MgBePbSiAs4 (C2)

MgBePbSiAs4 was built from MgBeSn2As4 (I-4) by replacing 50% of the Sn by Pb in an ordered pattern, then rearranging the Pb and Sn atoms into a pattern of space group C2, then replacing Sn by Si.

VASP relaxed the cell in HSE06, with PBE PAW potentials (Be, Mg, Si, As, Pb_d), a 500 eV cutoff, Gaussian smearing of 0.02 eV, 25% exact exchange screened at 0.2 1/Å, and energies, forces and stresses corrected to twice the k-points along each axis by r2SCAN's change. That geometry also served for G0W0@r2SCAN (VASP).

Computing times, on virtual CPUs of a shared Intel Xeon server
Method | k-points | One run
HSE06 (VASP) | 2×2×1 | 7.7 min on 4 CPUs
r2SCAN (VASP) | 3×3×2 | 6.5 min on 2 CPUs
SCAN (VASP) | 3×3×2 | 8.2 min on 1 CPU
mTASK (VASP) | 3×3×2 | 11 min on 1 CPU
SOGGA11-X (VASP) | 2×2×1 | 4.2 min on 4 CPUs
G0W0@r2SCAN (VASP) | 2×2×1 | 45 min on 16 CPUs
evGW0@r2SCAN (VASP) | 2×2×1 | 17 min on 16 CPUs
One run is the wall time to compute the 24-atom cell from scratch, at fixed geometry with those k-points, plus any analysis of its bands, orbitals and charges, which differs between methods. Semilocal runs correct the energies, forces and stresses of HSE06 (VASP) for a coarse k-mesh, and a single run's time leaves them out.

The G0W0@r2SCAN k-mesh misses a band edge, which was reached by a step of 0.18 eV along the r2SCAN bands. Spin-orbit coupling is left out of the properties listed below, though the crystal holds Pb. The HSE06 k-mesh is coarse, which can put its gap about 0.1 eV off.

Property | HSE06 | G0W0@r2SCAN
Band gap (eV) | 0.74 | 0.60
Formation energy (eV/atom) | −0.221 | n/a
Volume per atom (Å³) | 23.30 | n/a

The self-consistent evGW0@r2SCAN in the program VASP gives a band gap of 0.57 eV. SOGGA11-X typically makes a semiconductor's gap 1.6 eV too wide. The hybrid SOGGA11-X in the program VASP disagrees on the band gap, giving 2.35 eV. PBEsol in the program GPAW disagrees on the band gap, giving 0.11 eV.

At 0 K, the machine-learned potential PET-MAD-S 1.6+D3(BJ) finds no imaginary vibration at the zone centre.

The crystal is monoclinic, C2 (No. 5), with a = 8.104 Å, b = 11.309 Å, c = 12.850 Å, β = 108.3°. Its sites are Be 4c (0.344, 0.2518, 0.1844), 2b (0, 0.2467, 1/2); Mg 2a (0, 0.0005, 0), 4c (0.331, 0.0002, 0.6510); As 4c (0.123, 0.3718, 0.1791), 4c (0.251, 0.3577, 0.5141), 4c (0.060, 0.8799, 0.1803), 4c (0.257, 0.1425, 0.0294), 4c (0.399, 0.1285, 0.3368), 4c (0.060, 0.1211, 0.6439); Pb 2a (0, 0.5025, 0), 4c (0.163, 0.2508, 0.8310); Si 4c (0.335, 0.4978, 0.6601), 2b (0, 0.7460, 1/2).